Relaxed structures: MgTiCl6

The Mg and Ti atoms of MgTiCl6 were arranged in different patterns on the sites that they share. All patterns used one cell of 24 atoms with 6 of these sites, and the atoms and the lattice relaxed.

MgTiCl6 (R-3), relaxed in HSE06 (our DFT code):
{"group": "R-3", "cell": {"a": 6.209, "c": 16.646}, "sites": [["Cl", "18f", 0.0165, 0.3168, 0.5805], ["Mg", "3a", 0, 0, 0], ["Ti", "3b", 0, 0, 0.5]]}

MgTiCl6 (R-3), relaxed in PBEsol (VASP):
{"group": "R-3", "cell": {"a": 6.076, "c": 16.479}, "sites": [["Cl", "18f", 0.0048, 0.6869, 0.5809], ["Mg", "3a", 0, 0, 0], ["Ti", "3b", 0, 0, 0.5]]}

MgTiCl6 (P3), unstable to distortion according to a learned potential, relaxed in PBEsol (VASP):
{"group": "P3", "cell": {"a": 6.166, "c": 16.795}, "sites": [["Cl", "3d", 0.0026, 0.6659, 0.4169], ["Cl", "3d", 0.0115, 0.3656, 0.6069], ["Cl", "3d", 0.0177, 0.3477, 0.2488], ["Cl", "3d", 0.018, 0.6584, 0.0913], ["Cl", "3d", 0.0256, 0.6983, 0.7678], ["Cl", "3d", 0.3174, 0.0127, 0.9252], ["Mg", "1a", 0, 0, 0.3532], ["Mg", "1c", "2/3", "1/3", 0.0053], ["Mg", "1c", "2/3", "1/3", 0.3523], ["Ti", "1a", 0, 0, 0.8436], ["Ti", "1b", "1/3", "2/3", 0.1688], ["Ti", "1b", "1/3", "2/3", 0.6658]]}

MgTiCl6 (P3), unstable to distortion according to a learned potential, relaxed in r2SCAN (our DFT code):
{"group": "P3", "cell": {"a": 6.229, "c": 16.966}, "sites": [["Cl", "3d", 0.0141, 0.3671, 0.6062], ["Cl", "3d", 0.0179, 0.6552, 0.0917], ["Cl", "3d", 0.0192, 0.3486, 0.2489], ["Cl", "3d", 0.0256, 0.6995, 0.7681], ["Cl", "3d", 0.3175, 0.016, 0.9252], ["Cl", "3d", 0.3337, 0.3317, 0.4166], ["Mg", "1a", 0, 0, 0.3536], ["Mg", "1c", "2/3", "1/3", 0.005], ["Mg", "1c", "2/3", "1/3", 0.3534], ["Ti", "1a", 0, 0, 0.8436], ["Ti", "1b", "1/3", "2/3", 0.169], ["Ti", "1b", "1/3", "2/3", 0.6645]]}

MgTiCl6 (P-3), unstable to distortion according to a learned potential, relaxed in PBEsol (VASP):
{"group": "P-3", "cell": {"a": 6.167, "c": 17.424}, "sites": [["Cl", "6g", 0.0002, 0.6669, 0.9202], ["Cl", "6g", 0.0107, 0.6441, 0.27], ["Cl", "6g", 0.0315, 0.3301, 0.425], ["Mg", "1a", 0, 0, 0], ["Mg", "2d", "1/3", "2/3", 0.0001], ["Ti", "1b", 0, 0, 0.5], ["Ti", "2d", "1/3", "2/3", 0.3281]]}

MgTiCl6 (P-3), unstable to distortion according to a learned potential, relaxed in r2SCAN (our DFT code):
{"group": "P-3", "cell": {"a": 6.227, "c": 17.464}, "sites": [["Cl", "6g", 0.0003, 0.667, 0.9208], ["Cl", "6g", 0.0137, 0.6455, 0.2674], ["Cl", "6g", 0.0306, 0.3285, 0.4244], ["Mg", "1a", 0, 0, 0], ["Mg", "2d", "1/3", "2/3", 0.0001], ["Ti", "1b", 0, 0, 0.5], ["Ti", "2d", "1/3", "2/3", 0.3257]]}
